Cr2CoV6O18 (P-1)

The starting structure is that of CoV2O6 (P-1), with the Co on one of its sites replaced by Cr.

Method
VASP relaxed the atoms and the lattice in PBE+U, with PBE PAW potentials (O, V_pv, Cr_pv, Co), a 520 eV cutoff, Gaussian smearing of 0.05 eV, U = 3.25 eV on V d, U = 3.7 eV on Cr d, U = 3.32 eV on Co d and 5×3×3 k-points along the computed cell's own vectors. r2SCAN was run once at that geometry, with no U, from the same starting spins. Its potential for Cr has the 3p shell in the core. The spins are collinear and spin–orbit coupling is left out, so no moment has an orbital part. An atom's moment is the part within a sphere round it, so the atoms' moments needn't add up to the cell's. In a test, such moments on V to Ni lay typically 0.2 to 0.4 μB from measured ordered moments. In a test, a search of spin orders like the one below ended with antiparallel spins for three in four known antiferromagnets, and with parallel ones for seven in eight ferromagnets.

Computing times, on virtual CPUs of a shared Intel Xeon server
Method | k-points | Work | Runs | Total CPU time
PBE+U (VASP) | 5×3×3 | 1 cell of 27 atoms, relaxed | 19 | 49 h
r2SCAN (VASP) | 5×3×3 | 1 cell of 27 atoms, fixed geometry | 1 | 3.2 h
A total includes any relaxation, mostly from another method's geometry, and further runs for band edges, spin states, other properties or references, whose cells and meshes can differ.

The PBE+U formation energy is against the pure elements, each relaxed by the same method but with no U on V, Cr or Co. It includes the fitted corrections of Wang et al. (2021) that the Materials Project uses: −0.687 eV for each O, −1.700 eV for each V, −1.999 eV for each Cr and −1.638 eV for each Co. In a test on known compounds, such values lay typically 0.05 eV per atom from measured enthalpies, and over 0.18 in one case of ten. It doesn't show whether the crystal is stable against other compounds.

Results
Net spin moment of the 27-atom cell: PBE+U gives 9.00 μB, r2SCAN gives 9.00 μB
Formation energy: PBE+U gives −2.275 eV/atom
Volume: PBE+U gives 11.44 Å³ per atom

In PBE+U the state given has antiparallel spins that don't cancel, and a gap at the computed k-points. Its spins started with sizes of 3 μB on some of the V, 4 μB on Cr and 4 μB on Co. The crystal was first relaxed from a start with parallel spins, and two other patterns of signs were then tried at that geometry. The lower lay 55 meV per atom of Co, Cr or V below the first state, so it was relaxed in its turn and is the one given. The first had parallel spins, with a net moment of 9.00 μB for this cell. An order that wasn't tried may lie lower. The same was done from low starting moments on Co, which ended 24 meV per atom higher, with up to 0.9 μB on Co. The relaxation kept the symmetry of the atoms and their starting spins. Any distortions of under 0.02 Å were then averaged out.

Structure
The crystal is triclinic (P-1). Its 27-atom cell in extended XYZ format, in Å:
27
Lattice="4.8709 -0.0047 -0.0575 -0.5441 7.2429 -0.0793 -0.1074 -1.984 8.7799" pbc="T T T"
O 4.081 1.021 0.13
O 3.924 0.356 3.085
O 1.542 0.212 4.304
O 0.021 5.368 2.551
O 1.599 0.996 1.757
O 1.1 2.957 3.628
O 2.62 4.258 6.886
O 0.138 4.233 8.513
O 3.119 2.297 5.015
O 3.116 1.662 7.908
O 0.296 4.898 5.558
O 1.104 3.592 0.736
O 3.522 2.886 2.023
O 2.739 5.818 0.848
O 2.677 5.042 4.34
O 0.697 2.368 6.621
O 4.198 -0.114 6.092
O 1.48 -0.564 7.795
V 1.805 4.003 5.284
V 4.024 1.585 6.387
V 1.716 3.171 8.377
V 2.504 2.083 0.266
V 0.195 3.669 2.256
V 2.414 1.251 3.359
Cr 4.826 -0.291 1.372
Cr -0.607 5.545 7.271
Co -0.054 -0.992 4.39

Spin moments in μB, in the same order of atoms:
PBE+U: −0.03 0.00 0.00 0.00 −0.01 0.00 −0.03 −0.04 0.00 0.00 0.00 0.00 0.00 −0.13 −0.01 −0.01 0.00 0.06 0.17 0.06 1.09 −0.97 0.08 0.12 2.88 2.92 2.66
r2SCAN: −0.01 0.02 0.03 0.01 −0.01 0.00 −0.04 −0.01 0.00 0.00 0.02 0.00 0.00 −0.15 0.01 0.00 0.01 0.08 0.19 0.06 1.05 −0.87 0.08 0.07 2.78 2.84 2.62